Relaxed structures: AgZn7Ga4

One point defect at a time was put into AgZn7Ga4: Ag-on-Zn antisite (site 2 of 4); Ag vacancy. The perfect cell has 48 atoms. Its lattice was held, and the atoms relaxed.

AgZn7Ga4 (P-3m1), relaxed in r2SCAN:
{"group": "P-3m1", "cell": {"a": 2.835, "c": 26.882}, "sites": [["Ag", "1a", 0, 0, 0], ["Ga", "2d", "1/3", "2/3", 0.5854], ["Ga", "2d", "1/3", "2/3", 0.8332], ["Zn", "1b", 0, 0, 0.5], ["Zn", "2c", 0, 0, 0.2508], ["Zn", "2d", "1/3", "2/3", 0.0834], ["Zn", "2d", "1/3", "2/3", 0.3297]]}

AgZn7Ga4 (P-3m1), relaxed in PBEsol:
{"group": "P-3m1", "cell": {"a": 2.823, "c": 26.784}, "sites": [["Ag", "1a", 0, 0, 0], ["Ga", "2d", "1/3", "2/3", 0.1662], ["Ga", "2d", "1/3", "2/3", 0.4144], ["Zn", "1b", 0, 0, 0.5], ["Zn", "2c", 0, 0, 0.2503], ["Zn", "2d", "1/3", "2/3", 0.6708], ["Zn", "2d", "1/3", "2/3", 0.9174]]}

AgZn7Ga4 (P-3m1), relaxed in r2SCAN+D3(BJ):
{"group": "P-3m1", "cell": {"a": 2.812, "c": 26.681}, "sites": [["Ag", "1a", 0, 0, 0], ["Ga", "2d", "1/3", "2/3", 0.5853], ["Ga", "2d", "1/3", "2/3", 0.833], ["Zn", "1b", 0, 0, 0.5], ["Zn", "2c", 0, 0, 0.2508], ["Zn", "2d", "1/3", "2/3", 0.0836], ["Zn", "2d", "1/3", "2/3", 0.3299]]}

A neutral Ag-on-Zn antisite (site 2 of 4) in AgZn7Ga4 (P-3m1), 48-atom cell, relaxed in r2SCAN:
{"group": "P3m1", "cell": {"a": 5.67, "c": 26.882}, "sites": [["Ag", "1a", 0, 0, 0.2508], ["Ag", "1a", 0, 0, 0.9994], ["Ag", "3d", 0.0002, 0.5001, 0.9993], ["Ga", "1b", "1/3", "2/3", 0.1666], ["Ga", "1b", "1/3", "2/3", 0.4166], ["Ga", "1c", "2/3", "1/3", 0.5858], ["Ga", "1c", "2/3", "1/3", 0.8328], ["Ga", "3d", 0.1668, 0.3336, 0.5858], ["Ga", "3d", 0.1669, 0.3338, 0.8328], ["Ga", "3d", 0.334, 0.167, 0.4153], ["Ga", "3d", 0.3355, 0.1678, 0.1653], ["Zn", "1a", 0, 0, 0.5003], ["Zn", "1a", 0, 0, 0.749], ["Zn", "1b", "1/3", "2/3", 0.6703], ["Zn", "1b", "1/3", "2/3", 0.916], ["Zn", "1c", "2/3", "1/3", 0.082], ["Zn", "1c", "2/3", "1/3", 0.3301], ["Zn", "3d", 0.0002, 0.5001, 0.749], ["Zn", "3d", 0.1672, 0.3344, 0.0829], ["Zn", "3d", 0.1691, 0.3381, 0.3316], ["Zn", "3d", 0.3337, 0.1668, 0.6703], ["Zn", "3d", 0.3338, 0.1669, 0.916], ["Zn", "3d", 0.5, 0, 0.2507], ["Zn", "3d", 0.5004, 0.0008, 0.5008]]}

A neutral Ag-on-Zn antisite (site 2 of 4) in AgZn7Ga4 (P-3m1), 48-atom cell, relaxed in PBEsol:
{"group": "P3m1", "cell": {"a": 5.647, "c": 26.784}, "sites": [["Ag", "1a", 0, 0, 0.25], ["Ag", "1a", 0, 0, 0.9995], ["Ag", "3d", 0.0002, 0.5001, 0.9993], ["Ga", "1b", "1/3", "2/3", 0.1659], ["Ga", "1b", "1/3", "2/3", 0.4161], ["Ga", "1c", "2/3", "1/3", 0.5861], ["Ga", "1c", "2/3", "1/3", 0.8336], ["Ga", "3d", 0.1668, 0.3335, 0.5861], ["Ga", "3d", 0.1668, 0.3336, 0.8336], ["Ga", "3d", 0.3338, 0.1669, 0.415], ["Ga", "3d", 0.3351, 0.1676, 0.1648], ["Zn", "1a", 0, 0, 0.5002], ["Zn", "1a", 0, 0, 0.7495], ["Zn", "1b", "1/3", "2/3", 0.6709], ["Zn", "1b", "1/3", "2/3", 0.9168], ["Zn", "1c", "2/3", "1/3", 0.0813], ["Zn", "1c", "2/3", "1/3", 0.3298], ["Zn", "3d", 0.0002, 0.5001, 0.7496], ["Zn", "3d", 0.1671, 0.3342, 0.0821], ["Zn", "3d", 0.1687, 0.3373, 0.3308], ["Zn", "3d", 0.3336, 0.1668, 0.6709], ["Zn", "3d", 0.3337, 0.1669, 0.9168], ["Zn", "3d", 0.5001, 0.0002, 0.2503], ["Zn", "3d", 0.5003, 0.0007, 0.5008]]}

A neutral Ag-on-Zn antisite (site 2 of 4) in AgZn7Ga4 (P-3m1), 48-atom cell, relaxed in r2SCAN+D3(BJ):
{"group": "P3m1", "cell": {"a": 5.623, "c": 26.681}, "sites": [["Ag", "1a", 0, 0, 0.2509], ["Ag", "1a", 0, 0, 0.9994], ["Ag", "3d", 0.0002, 0.5001, 0.9993], ["Ga", "1b", "1/3", "2/3", 0.1667], ["Ga", "1b", "1/3", "2/3", 0.4167], ["Ga", "1c", "2/3", "1/3", 0.5858], ["Ga", "1c", "2/3", "1/3", 0.8327], ["Ga", "3d", 0.1668, 0.3336, 0.5857], ["Ga", "3d", 0.1669, 0.3337, 0.8327], ["Ga", "3d", 0.334, 0.167, 0.4155], ["Ga", "3d", 0.3356, 0.1678, 0.1654], ["Zn", "1a", 0, 0, 0.5003], ["Zn", "1a", 0, 0, 0.749], ["Zn", "1b", "1/3", "2/3", 0.6702], ["Zn", "1b", "1/3", "2/3", 0.9158], ["Zn", "1c", "2/3", "1/3", 0.0822], ["Zn", "1c", "2/3", "1/3", 0.3304], ["Zn", "3d", 0.0001, 0.5, 0.2507], ["Zn", "3d", 0.0001, 0.5001, 0.749], ["Zn", "3d", 0.1671, 0.3342, 0.083], ["Zn", "3d", 0.169, 0.3381, 0.3319], ["Zn", "3d", 0.3336, 0.1668, 0.6701], ["Zn", "3d", 0.3337, 0.1668, 0.9158], ["Zn", "3d", 0.5004, 0.0008, 0.5009]]}

A neutral Ag vacancy in AgZn7Ga4 (P-3m1), 48-atom cell, relaxed in r2SCAN:
{"group": "P-3m1", "cell": {"a": 5.67, "c": 26.882}, "sites": [["Ag", "3e", 0, 0.5, 0], ["Ga", "2d", "1/3", "2/3", 0.1647], ["Ga", "2d", "1/3", "2/3", 0.4143], ["Ga", "6i", 0.1669, 0.3337, 0.834], ["Ga", "6i", 0.167, 0.334, 0.5858], ["Zn", "1b", 0, 0, 0.5], ["Zn", "2c", 0, 0, 0.2504], ["Zn", "2d", "1/3", "2/3", 0.6713], ["Zn", "2d", "1/3", "2/3", 0.9183], ["Zn", "3f", 0, 0.5, 0.5], ["Zn", "6i", 0.0022, 0.5011, 0.2496], ["Zn", "6i", 0.1614, 0.3228, 0.0812], ["Zn", "6i", 0.1669, 0.3337, 0.3291]]}

A neutral Ag vacancy in AgZn7Ga4 (P-3m1), 48-atom cell, relaxed in PBEsol:
{"group": "P-3m1", "cell": {"a": 5.647, "c": 26.784}, "sites": [["Ag", "3e", 0, 0.5, 0], ["Ga", "2d", "1/3", "2/3", 0.1636], ["Ga", "2d", "1/3", "2/3", 0.414], ["Ga", "6i", 0.1668, 0.3335, 0.8349], ["Ga", "6i", 0.1669, 0.3338, 0.5861], ["Zn", "1b", 0, 0, 0.5], ["Zn", "2c", 0, 0, 0.2498], ["Zn", "2d", "1/3", "2/3", 0.6718], ["Zn", "2d", "1/3", "2/3", 0.9189], ["Zn", "3f", 0, 0.5, 0.5], ["Zn", "6i", 0.0023, 0.5012, 0.249], ["Zn", "6i", 0.1609, 0.3217, 0.08], ["Zn", "6i", 0.1668, 0.3337, 0.3285]]}

A neutral Ag vacancy in AgZn7Ga4 (P-3m1), 48-atom cell, relaxed in r2SCAN+D3(BJ):
{"group": "P-3m1", "cell": {"a": 5.623, "c": 26.681}, "sites": [["Ag", "3e", 0, 0.5, 0], ["Ga", "2d", "1/3", "2/3", 0.1647], ["Ga", "2d", "1/3", "2/3", 0.4144], ["Ga", "6i", 0.1667, 0.3335, 0.8339], ["Ga", "6i", 0.167, 0.3339, 0.5857], ["Zn", "1b", 0, 0, 0.5], ["Zn", "2c", 0, 0, 0.2505], ["Zn", "2d", "1/3", "2/3", 0.671], ["Zn", "2d", "1/3", "2/3", 0.918], ["Zn", "3f", 0, 0.5, 0.5], ["Zn", "6i", 0.0021, 0.5011, 0.2497], ["Zn", "6i", 0.1613, 0.3225, 0.0812], ["Zn", "6i", 0.1668, 0.3337, 0.3293]]}
